Crystal record: Nb4GeC2Sb (P-6m2)

The starting structure is a calculated one from the Open Quantum Materials Database.

How was it computed?
The geometry is from r2SCAN (our DFT code, 500 eV cutoff) under symmetry constraints. Values from PBEsol (our DFT code) follow a separate relaxation.

Computing times, on virtual CPUs of a shared AMD EPYC server
Method | k-points | One run
r2SCAN (our DFT code) | 13×13×3 | 51 s on 1 CPU
PBEsol (our DFT code) | 13×13×3 | 25 s on 1 CPU
LAK (VASP) | 13×13×3 | not given
OFR2 (VASP) | 13×13×3 | not given
HSE06 (our DFT code) | 11×11×3 | 38 s on 6 CPUs
HSE03 (our DFT code) | 11×11×3 | 40 s on 6 CPUs
PBEsol+DMFT (w2dynamics) | 16×16×4 | not given
One run is the wall time to compute the 8-atom cell from scratch, at fixed geometry with those k-points, plus any analysis of its bands, orbitals and charges, which differs between methods. DMFT's k-points and times are for primitive cells, which can have fewer atoms, and one run covers its bands and all the iterations of its loop.

The formation energy's elemental references include diamond-cubic C. The resistivity is only the part that phonons cause in a perfect, ordered crystal, by the Boltzmann equation with harmonic phonons and no thermal expansion. In tests, half of 74 compounds measured 1.1 to 2 times r2SCAN's value, or 1.2 to 2.1 times PBEsol's, in part from their defects. A quarter measured more, carbides often several times as much, and a few about a third less than was computed. The mean over directions is the inverse of the mean conductivity, and is near a polycrystal's value.

Where are the atoms?
data_Nb4GeC2Sb
_symmetry_space_group_name_H-M 'P-6m2'
_symmetry_Int_Tables_number 187
_cell_length_a 3.32
_cell_length_b 3.32
_cell_length_c 12.691
_cell_angle_alpha 90
_cell_angle_beta 90
_cell_angle_gamma 120
loop_
_atom_site_label
_atom_site_fract_x
_atom_site_fract_y
_atom_site_fract_z
C1 0.3333 0.6667 0.2415
Ge1 0.6667 0.3333 0
Nb1 0.6667 0.3333 0.329
Nb2 0 0 0.1513
Sb1 0 0 0.5

What does the calculation predict?
Property | Method and value
Formation energy (eV/atom) | r2SCAN gives −0.558, PBEsol gives −0.563
Volume per atom (Å³) | r2SCAN gives 15.14, PBEsol gives 14.79
Resistivity from phonons at 300 K (mean over directions), in μΩ cm | r2SCAN gives 36.7, PBEsol gives 24.9
Bulk modulus (GPa) | PBEsol gives 196

It has no band gap in r2SCAN, and the states at the Fermi level are mainly Nb d. It has none in HSE06 or HSE03 either. Dynamical mean-field theory (PBEsol+DMFT in w2dynamics; U = 3 eV and J = 0.48 eV on Nb d; a static U of 2 eV on Sb p) describes the paramagnet at 600 K. Such results depend on U and J, and some true Mott insulators stay metals. The paramagnet is a Fermi liquid. It has a mass enhancement of 1.1 and no large unscreened d moment.

What is known of its stability?
At 0 K, r2SCAN finds no imaginary vibration in a supercell of 400 atoms.